Computed properties of Zr3Au2 (I4/mmm)

This crystal was modelled from Nb3Au2 (I4/mmm) by replacing Nb by Zr.

How was it computed?
Our DFT code relaxed the cell in r2SCAN, with our DFT code's soft PAW datasets, plane waves to 500 eV, Gaussian smearing of 0.1 eV. A copy was also relaxed with the hybrid HISS+SOC (our DFT code), PBEsol (our DFT code) and the machine-learned potential PET-MAD-S 1.6.

Computing times, on virtual CPUs of a shared AMD EPYC server
Method | k-points | One run
r2SCAN (our DFT code) | 12×12×12 | 67 s on 1 CPU
PBEsol (our DFT code) | 12×12×12 | 42 s on 1 CPU
MS-B86bl (VASP) | 12×12×12 | not given
r2SCAN+SOC (our DFT code) | 12×12×12 | 82 s on 2 CPUs
HISS+SOC (our DFT code) | 10×10×10 | 4 min on 16 CPUs
PET-MAD-S 1.6 | n/a | under 1 s on 1 CPU
One run is the wall time to compute the 5-atom cell from scratch, at fixed geometry with those k-points, plus any analysis of its bands, orbitals and charges, which differs between methods.

HISS+SOC tends to make a metal's bands too wide and its moments too large, so a GGA is often nearer to measurement. HISS is a doubly range-separated hybrid on PBE, with exact exchange only at middle range. The density of states is a broadened average over interpolated bands, and can be 20% or more from the value at the Fermi level itself.

Where are the atoms?
The crystal is tetragonal (I4/mmm). Its primitive cell in JSON:
{"lattice_angstrom": [[0.0, -3.4995, 0.0], [-3.4995, 0.0, 0.0], [1.7498, -1.7498, -8.4196]], "species": ["Zr", "Zr", "Zr", "Au", "Au"], "fractional": [[0.0, 0.0, 0.0], [0.384, 0.616, 0.232], [0.616, 0.384, 0.768], [0.2017, 0.7983, 0.5965], [0.7983, 0.2017, 0.4035]]}

What does the calculation predict?
Property | r2SCAN | HISS+SOC | PBEsol | PET-MAD-S 1.6
Formation energy (eV/atom) | −0.443 | n/a | −0.433 | −0.441
Volume per atom (Å³) | 20.62 | 20.62 | 19.91 | 20.65
Bulk modulus (GPa) | 118 | n/a | 126 | 102
Density of states at E_F (states/eV per atom) | 0.99 | 0.82 | 0.96 | n/a
Shear modulus (GPa) | 52 | n/a | 54 | 42
Debye temperature from elasticity (K) | 266 | n/a | 271 | 240
Highest phonon at Γ (cm⁻¹) | n/a | n/a | 209 | 185

It has no band gap in r2SCAN, and the states at the Fermi level are mainly Zr d. It has none in HISS+SOC either.

What is known of its stability?
At 0 K, PBEsol finds no imaginary vibration at the zone centre.